Relaxed structures: HfZr2TiSi4

The amount of Ta in HfZr2TiSi4 was varied, by putting it in place of one Zr atom (site 1 of 2) in cells of 32 and 16 atoms. In each cell the atoms and the lattice relaxed.

Ta substituting for Zr (site 1 of 2) in HfZr2TiSi4 (Pm), 12.5% Ta, relaxed in r2SCAN:
32
Lattice="-5.1693 0 -6.8048 5.2406 0 -6.8592 5.205 -7.4742 -0.0272" pbc="T T T"
Zr 0.736 -1.87 -12.463
Ti 3.323 -3.75 -11.474
Si 5.999 -7.452 -10.57
Si 0.757 -3.743 -10.559
Si 4.516 -5.606 -10.028
Si -0.697 -1.86 -10.009
Zr 1.991 -5.606 -9.06
Ta 7.189 -5.606 -9.078
Zr 2.001 -1.869 -9.068
Hf 4.603 -7.467 -8.062
Hf 4.603 -3.745 -8.062
Hf -0.618 -3.742 -8.04
Si 7.148 -7.454 -7.167
Si 7.148 -3.757 -7.167
Si 1.949 -3.732 -7.112
Si -3.256 -0.005 -7.085
Si 3.358 -5.606 -6.49
Si 8.565 -5.606 -6.537
Si -1.838 -1.875 -6.468
Si 3.367 -1.862 -6.495
Zr 5.89 -5.606 -5.667
Zr 0.696 -5.606 -5.633
Zr 0.701 -1.867 -5.631
Ti 8.492 -7.462 -4.669
Ti 3.267 -7.47 -4.624
Ti 3.267 -3.741 -4.624
Si 5.927 -7.468 -3.754
Si 0.759 -3.759 -3.71
Si 4.407 -5.606 -3.187
Si -0.732 -1.877 -3.177
Zr 1.966 -1.868 -2.236
Hf 4.551 -7.47 -1.235

Ta substituting for Zr (site 1 of 2) in HfZr2TiSi4 (Pm), 12.5% Ta, relaxed in PBEsol:
32
Lattice="-5.1384 0 -6.75 5.2134 0 -6.807 5.1759 -7.4419 -0.0285" pbc="T T T"
Zr 0.739 -1.862 -12.367
Ti 3.306 -3.733 -11.384
Si 5.977 -7.422 -10.492
Si 0.768 -3.727 -10.479
Si 4.484 -5.581 -9.955
Si -0.697 -1.852 -9.934
Zr 1.98 -5.581 -8.988
Ta 7.151 -5.581 -9.009
Zr 1.99 -1.861 -8.995
Hf 4.574 -7.435 -8
Hf -0.615 -3.725 -7.977
Hf 4.574 -3.728 -8
Si 7.103 -7.424 -7.111
Si 1.932 -3.717 -7.058
Si 7.103 -3.739 -7.111
Si -3.243 -0.004 -7.03
Si 8.527 -5.581 -6.481
Si 3.347 -5.581 -6.436
Si -1.819 -1.866 -6.412
Si 3.357 -1.855 -6.44
Zr 0.697 -5.581 -5.59
Zr 5.863 -5.581 -5.626
Zr 0.702 -1.859 -5.589
Ti 3.252 -7.439 -4.589
Ti 8.444 -7.43 -4.634
Ti 3.252 -3.724 -4.589
Si 5.907 -7.436 -3.729
Si 0.764 -3.741 -3.685
Si 4.381 -5.581 -3.167
Si -0.735 -1.869 -3.156
Zr 1.953 -1.86 -2.216
Hf 4.523 -7.438 -1.227

Ta substituting for Zr (site 1 of 2) in HfZr2TiSi4 (Pm), 25% Ta, relaxed in r2SCAN:
16
Lattice="-5.1808 3.7372 0.0352 5.1808 3.7372 -0.0352 0.0463 -3.7372 -6.7875" pbc="T T T"
Si -1.823 -1.869 -6.433
Si -1.825 1.869 -6.426
Zr 0.711 -1.869 -5.61
Zr 0.701 1.869 -5.587
Ti -1.908 0.002 -4.568
Ti 3.272 -0.002 -4.603
Si 0.748 -0.016 -3.686
Si 0.748 3.753 -3.686
Si 4.469 1.869 -3.19
Si -0.771 1.869 -3.132
Ta -3.236 1.869 -2.176
Zr 1.957 1.869 -2.221
Hf -0.645 -0.005 -1.2
Hf -0.645 3.742 -1.2
Si -3.28 3.714 -0.272
Si 1.901 3.761 -0.308

Ta substituting for Zr (site 1 of 2) in HfZr2TiSi4 (Pm), 25% Ta, relaxed in PBEsol:
16
Lattice="-5.1545 3.7216 0.036 5.1545 3.7216 -0.036 0.0475 -3.7216 -6.736" pbc="T T T"
Si -1.805 -1.861 -6.376
Si -1.808 1.861 -6.372
Zr 0.712 -1.861 -5.568
Zr 0.701 1.861 -5.546
Ti 3.256 -0.001 -4.569
Ti -1.898 0.001 -4.533
Si 0.755 -0.015 -3.662
Si 0.755 3.737 -3.662
Si 4.437 1.861 -3.171
Si -0.771 1.861 -3.112
Ta -3.221 1.861 -2.159
Zr 1.945 1.861 -2.203
Hf -0.646 -0.005 -1.19
Hf -0.646 3.726 -1.19
Si -3.27 3.7 -0.268
Si 1.884 3.743 -0.304
